Relaxed structures: SiC2N4

In SiC2N4, one C atom in 16 was replaced by Li or Co. All runs used one cell of 56 atoms, in which the atoms and the lattice relaxed.

Li substituting for C in SiC2N4 (Pn-3m), 1 in 16, spin-polarized, relaxed in r2SCAN:
{"group": "R-3m", "cell": {"a": 18.338, "c": 12.083}, "sites": [["C", "9d", 0, 0.5, 0.5], ["C", "18g", 0, 0.2391, 0.5], ["C", "18h", 0.0873, 0.1747, 0.1441], ["Li", "3b", 0, 0, 0.5], ["N", "6c", 0, 0, 0.3441], ["N", "18h", 0.006, 0.503, 0.5991], ["N", "18h", 0.0497, 0.0994, 0.1531], ["N", "18h", 0.0829, 0.5415, 0.8033], ["N", "36i", 0.059, 0.268, 0.5625], ["Si", "6c", 0, 0, 0.2027], ["Si", "18h", 0.0099, 0.505, 0.2638]]}

Li substituting for C in SiC2N4 (Pn-3m), 1 in 16, spin-polarized, relaxed in PBEsol:
{"group": "R-3m", "cell": {"a": 18.803, "c": 12.016}, "sites": [["C", "9d", 0, 0.5, 0.5], ["C", "18g", 0, 0.2444, 0.5], ["C", "18h", 0.0851, 0.1703, 0.1353], ["Li", "3b", 0, 0, 0.5], ["N", "6c", 0, 0, 0.3438], ["N", "18h", 0.0098, 0.5049, 0.4004], ["N", "18h", 0.0485, 0.0971, 0.151], ["N", "18h", 0.0898, 0.5449, 0.7857], ["N", "36i", 0.0563, 0.455, 0.2142], ["Si", "6c", 0, 0, 0.202], ["Si", "18h", 0.0077, 0.5039, 0.2605]]}

Li substituting for C in SiC2N4 (Pn-3m), 1 in 16, spin-polarized, relaxed in r2SCAN+rVV10:
{"group": "R-3m", "cell": {"a": 18.11, "c": 11.966}, "sites": [["C", "9d", 0, 0.5, 0.5], ["C", "18g", 0, 0.2369, 0.5], ["C", "18h", 0.0885, 0.1771, 0.1473], ["Li", "3b", 0, 0, 0.5], ["N", "6c", 0, 0, 0.3433], ["N", "18h", 0.0141, 0.5071, 0.5988], ["N", "18h", 0.0503, 0.1007, 0.1506], ["N", "18h", 0.0792, 0.5396, 0.8125], ["N", "36i", 0.0562, 0.2643, 0.5687], ["Si", "6c", 0, 0, 0.2006], ["Si", "18h", 0.0107, 0.5053, 0.2646]]}

Co substituting for C in SiC2N4 (Pn-3m), 1 in 16, spin-polarized, relaxed in r2SCAN:
{"group": "R-3m", "cell": {"a": 18.47, "c": 11.689}, "sites": [["C", "9d", 0, 0.5, 0.5], ["C", "18g", 0, 0.2415, 0.5], ["C", "18h", 0.0867, 0.1735, 0.156], ["Co", "3b", 0, 0, 0.5], ["N", "6c", 0, 0, 0.36], ["N", "18h", 0.0155, 0.5077, 0.6007], ["N", "18h", 0.0494, 0.0987, 0.1643], ["N", "18h", 0.0846, 0.5423, 0.8162], ["N", "36i", 0.0615, 0.2717, 0.5593], ["Si", "6c", 0, 0, 0.2142], ["Si", "18h", 0.0056, 0.5028, 0.2583]]}

Co substituting for C in SiC2N4 (Pn-3m), 1 in 16, spin-polarized, relaxed in PBEsol:
{"group": "R-3m", "cell": {"a": 18.859, "c": 11.836}, "sites": [["C", "9d", 0, 0.5, 0.5], ["C", "18g", 0, 0.2464, 0.5], ["C", "18h", 0.0846, 0.1692, 0.1472], ["Co", "3b", 0, 0, 0.5], ["N", "6c", 0, 0, 0.3626], ["N", "18h", 0.0059, 0.503, 0.3984], ["N", "18h", 0.0485, 0.097, 0.169], ["N", "18h", 0.092, 0.546, 0.7915], ["N", "36i", 0.0533, 0.4537, 0.2095], ["Si", "6c", 0, 0, 0.2176], ["Si", "18h", 0.005, 0.5025, 0.2564]]}

Co substituting for C in SiC2N4 (Pn-3m), 1 in 16, spin-polarized, relaxed in r2SCAN+rVV10:
{"group": "R-3m", "cell": {"a": 18.267, "c": 11.559}, "sites": [["C", "9d", 0, 0.5, 0.5], ["C", "18g", 0, 0.2397, 0.5], ["C", "18h", 0.0878, 0.1756, 0.1581], ["Co", "3b", 0, 0, 0.5], ["N", "6c", 0, 0, 0.3586], ["N", "18h", 0.0219, 0.5109, 0.5999], ["N", "18h", 0.0499, 0.0998, 0.1608], ["N", "18h", 0.0814, 0.5407, 0.8239], ["N", "36i", 0.0592, 0.2686, 0.5655], ["Si", "6c", 0, 0, 0.2113], ["Si", "18h", 0.0062, 0.5031, 0.2595]]}

Co substituting for C in SiC2N4 (Pn-3m), 1 in 16, spin-polarized, relaxed in HSE06:
{"group": "R-3m", "cell": {"a": 18.609, "c": 11.776}, "sites": [["C", "9d", 0, 0.5, 0.5], ["C", "18g", 0, 0.2432, 0.5], ["C", "18h", 0.0859, 0.1717, 0.1523], ["Co", "3b", 0, 0, 0.5], ["N", "6c", 0, 0, 0.3591], ["N", "18h", 0.0081, 0.5041, 0.6011], ["N", "18h", 0.049, 0.098, 0.165], ["N", "18h", 0.0875, 0.5438, 0.8076], ["N", "36i", 0.0588, 0.4556, 0.2198], ["Si", "6c", 0, 0, 0.2145], ["Si", "18h", 0.0053, 0.5027, 0.2575]]}
